CdNiTe2 (Cm)

CdNiTe2 was modelled from CdMnTe2 (R3m; itself made from CdTe by substitution) by replacing Mn by Ni.

Method
The geometry is from PBEsol (VASP, 500 eV cutoff) under symmetry constraints. Values from the machine-learned potential PET-OMat-S follow a separate relaxation.

Computing times, on virtual CPUs of a shared server
Method | k-points | One run
PBEsol (VASP) | 8×5×5 | 2.6 min on 8 CPUs
SCAN (VASP) | 8×5×5 | 14 min on 6 CPUs
PET-OMat-S | n/a | under 1 s on 1 CPU
One run is the wall time to compute the 8-atom cell from scratch, at fixed geometry with those k-points, plus any analysis of its bands, orbitals and charges, which differs between methods.

The relaxed crystal lies within 0.1 Å of the higher symmetry R3m. In a test of crystals so near a higher symmetry, about one in twenty had stopped over 1 meV per atom short of its minimum. The density of states is a broadened average over interpolated bands, and can be 20% or more from the value at the Fermi level itself. The properties listed below are for a state with no moment on Ni.

Structure
The crystal is monoclinic (Cm). Its 8-atom cell in POSCAR format:
CdNiTe2
1.0
4.1991 0 0
0 2.454 7.1378
0 -7.3011 -0.0343
Ni Cd Te
2 2 4
Direct
0 0.0112 0.0051
0.5 0.0112 0.5051
0.5 0.4795 0.9916
0 0.4795 0.4916
0 0.6685 0.8886
0.5 0.0908 0.8647
0.5 0.6685 0.3886
0 0.0909 0.3647

Stability
At 0 K, PET-OMat-S finds no imaginary vibration in a supercell of 16 atoms.

Properties
Property | Method and value
Formation energy (eV/atom) | PBEsol gives −0.088, PET-OMat-S gives −0.147
Volume per atom (Å³) | PBEsol gives 27.31, PET-OMat-S gives 28.84
Bulk modulus (GPa) | PET-OMat-S gives 45
Density of states within 0.4 eV of E_F (states/eV per atom) | PBEsol gives 0.81

It has no band gap in PBEsol, and the states at the Fermi level are mainly Ni d and Te p.